Monoclinic Na2Pt2P2SO7 from first principles

This crystal was derived from NaPdPS4 (I4/mcm) by replacing Pd by Pt, then replacing 87.5% of the S by O in an ordered pattern.

Method
We optimised the atoms and lattice with plane-wave r2SCAN in our DFT code, keeping the symmetry. We then ran the hybrid HSE06 (VASP) on the result. For comparison we relaxed it with PBEsol (our DFT code).

Computing times, on virtual CPUs of a shared AMD EPYC server
Method | k-points | One run
r2SCAN (our DFT code) | 5×5×5 | 2.3 min on 1 CPU
PBEsol (our DFT code) | 5×5×5 | 81 s on 1 CPU
HSE06 (VASP) | 3×3×3 | not given
One run is the wall time to compute the 14-atom cell from scratch, at fixed geometry with those k-points, plus any analysis of its bands, orbitals and charges, which differs between methods. Semilocal runs correct the energies, forces and stresses of HSE06 (VASP) for a coarse k-mesh, and a single run's time leaves them out.

A machine-learned potential finds that this structure, once disturbed, distorts and gains at least 11 meV per atom. Spin-orbit coupling is left out of the properties listed below, though the crystal holds Pt. The formation energy's elemental references include orthorhombic P and the S8 molecule. The HSE06 k-mesh is coarse, which can put its gap about 0.05 eV off.

Structure
The crystal is monoclinic (Cm). Its primitive cell in POSCAR format:
Na2Pt2P2SO7
1.0
-3.1683 3.1683 5.2201
3.4889 -3.4889 5.5994
2.9253 3.2459 -5.4097
Na P O S Pt
2 2 7 1 2
Direct
0.2841 0.2926 0.0219
0.7622 0.7707 0.9781
0.7508 0.2383 0.5
0.256 0.7494 0.5
0.7938 0.2887 0.7749
0.2218 0.6934 0.2252
0.2815 0.5399 0.5
0.7036 0.4493 0.5
0.5189 0.0137 0.2251
0.4965 0.9682 0.7748
0.9778 0.2074 0.5
0.9571 0.7995 0.5
0.5066 0.993 0.5
0.9894 0.4958 0.5

Properties
Band gap (eV): r2SCAN gives 2.27, HSE06 gives 3.51, PBEsol gives 1.95
Formation energy (eV/atom): r2SCAN gives −1.573, PBEsol gives −1.459
Volume per atom (Å³): r2SCAN gives 15.85, PBEsol gives 16.06
Mean electronic permittivity: r2SCAN gives 3.37, PBEsol gives 3.58

In r2SCAN the gap is direct.

Stability
At 0 K, r2SCAN finds a vibration that is very soft or unstable.